Relaxed structures: BaBiO3

Hydrostatic pressure was applied to BaBiO3. The atoms and the lattice relaxed at each pressure.

BaBiO3 (C2/m), relaxed in HISS:
{"group": "C2/m", "cell": {"a": 10.55, "b": 6.1, "c": 6.152, "beta": 125.29}, "sites": [["Ba", "4i", 0.2486, 0, 0.7424], ["Bi", "2a", 0, 0, 0], ["Bi", "2d", 0, 0.5, 0.5], ["O", "4i", 0.2367, 0.5, 0.8061], ["O", "8j", 0.0379, 0.2603, 0.3022]]}

BaBiO3 (C2/m), at 3 GPa, relaxed in HSE06:
{"group": "C2/m", "cell": {"a": 10.52, "b": 6.083, "c": 6.145, "beta": 125.34}, "sites": [["Ba", "4i", 0.2488, 0, 0.742], ["Bi", "2a", 0, 0, 0], ["Bi", "2d", 0, 0.5, 0.5], ["O", "4i", 0.238, 0.5, 0.8126], ["O", "8j", 0.0409, 0.2588, 0.304]]}

BaBiO3 (C2/m), at 3 GPa, relaxed in PBEsol:
{"group": "C2/m", "cell": {"a": 10.502, "b": 6.067, "c": 6.146, "beta": 125.37}, "sites": [["Ba", "4i", 0.2489, 0, 0.7407], ["Bi", "2a", 0, 0, 0], ["Bi", "2d", 0, 0.5, 0.5], ["O", "4i", 0.2407, 0.5, 0.8216], ["O", "8j", 0.0452, 0.2559, 0.3057]]}

BaBiO3 (C2/m), at 3 GPa, relaxed in r2SCAN:
{"group": "C2/m", "cell": {"a": 10.556, "b": 6.096, "c": 6.169, "beta": 125.4}, "sites": [["Ba", "4i", 0.249, 0, 0.743], ["Bi", "2a", 0, 0, 0], ["Bi", "2d", 0, 0.5, 0.5], ["O", "4i", 0.2397, 0.5, 0.8131], ["O", "8j", 0.0402, 0.2574, 0.3017]]}

BaBiO3 (C2/m), at 3 GPa, relaxed in HISS:
{"group": "C2/m", "cell": {"a": 10.475, "b": 6.051, "c": 6.118, "beta": 125.35}, "sites": [["Ba", "4i", 0.2488, 0, 0.7429], ["Bi", "2a", 0, 0, 0], ["Bi", "2d", 0, 0.5, 0.5], ["O", "4i", 0.237, 0.5, 0.8077], ["O", "8j", 0.0386, 0.2599, 0.3027]]}

BaBiO3 (C2/m), at 6 GPa, relaxed in HSE06:
{"group": "C2/m", "cell": {"a": 10.445, "b": 6.033, "c": 6.112, "beta": 125.4}, "sites": [["Ba", "4i", 0.2489, 0, 0.7425], ["Bi", "2a", 0, 0, 0], ["Bi", "2d", 0, 0.5, 0.5], ["O", "4i", 0.2382, 0.5, 0.8143], ["O", "8j", 0.0416, 0.2584, 0.3046]]}

BaBiO3 (C2/m), at 6 GPa, relaxed in PBEsol:
{"group": "C2/m", "cell": {"a": 10.425, "b": 6.015, "c": 6.115, "beta": 125.45}, "sites": [["Ba", "4i", 0.249, 0, 0.7414], ["Bi", "2a", 0, 0, 0], ["Bi", "2d", 0, 0.5, 0.5], ["O", "4i", 0.2408, 0.5, 0.8232], ["O", "8j", 0.0457, 0.2555, 0.3061]]}

BaBiO3 (C2/m), at 6 GPa, relaxed in r2SCAN:
{"group": "C2/m", "cell": {"a": 10.482, "b": 6.046, "c": 6.135, "beta": 125.47}, "sites": [["Ba", "4i", 0.2491, 0, 0.7436], ["Bi", "2a", 0, 0, 0], ["Bi", "2d", 0, 0.5, 0.5], ["O", "4i", 0.2399, 0.5, 0.8146], ["O", "8j", 0.0407, 0.2571, 0.3021]]}

BaBiO3 (C2/m), at 6 GPa, relaxed in HISS:
{"group": "C2/m", "cell": {"a": 10.405, "b": 6.006, "c": 6.087, "beta": 125.4}, "sites": [["Ba", "4i", 0.2488, 0, 0.7433], ["Bi", "2a", 0, 0, 0], ["Bi", "2d", 0, 0.5, 0.5], ["O", "4i", 0.2372, 0.5, 0.8095], ["O", "8j", 0.0394, 0.2595, 0.3034]]}

BaBiO3 (C2/m), at 12 GPa, relaxed in HSE06:
{"group": "C2/m", "cell": {"a": 10.314, "b": 5.944, "c": 6.059, "beta": 125.52}, "sites": [["Ba", "4i", 0.2491, 0, 0.7434], ["Bi", "2a", 0, 0, 0], ["Bi", "2d", 0, 0.5, 0.5], ["O", "4i", 0.2386, 0.5, 0.8175], ["O", "8j", 0.043, 0.2577, 0.3059]]}

BaBiO3 (C2/m), at 12 GPa, relaxed in PBEsol:
{"group": "C2/m", "cell": {"a": 10.292, "b": 5.922, "c": 6.064, "beta": 125.61}, "sites": [["Ba", "4i", 0.2493, 0, 0.7427], ["Bi", "2a", 0, 0, 0], ["Bi", "2d", 0, 0.5, 0.5], ["O", "4i", 0.2411, 0.5, 0.8261], ["O", "8j", 0.0467, 0.2549, 0.3072]]}

BaBiO3 (C2/m), at 12 GPa, relaxed in r2SCAN:
{"group": "C2/m", "cell": {"a": 10.35, "b": 5.957, "c": 6.08, "beta": 125.6}, "sites": [["Ba", "4i", 0.2494, 0, 0.7444], ["Bi", "2a", 0, 0, 0], ["Bi", "2d", 0, 0.5, 0.5], ["O", "4i", 0.2402, 0.5, 0.8177], ["O", "8j", 0.042, 0.2564, 0.3034]]}

BaBiO3 (C2/m), at 12 GPa, relaxed in HISS:
{"group": "C2/m", "cell": {"a": 10.283, "b": 5.923, "c": 6.037, "beta": 125.52}, "sites": [["Ba", "4i", 0.2491, 0, 0.7442], ["Bi", "2a", 0, 0, 0], ["Bi", "2d", 0, 0.5, 0.5], ["O", "4i", 0.2376, 0.5, 0.8128], ["O", "8j", 0.0408, 0.2587, 0.3048]]}
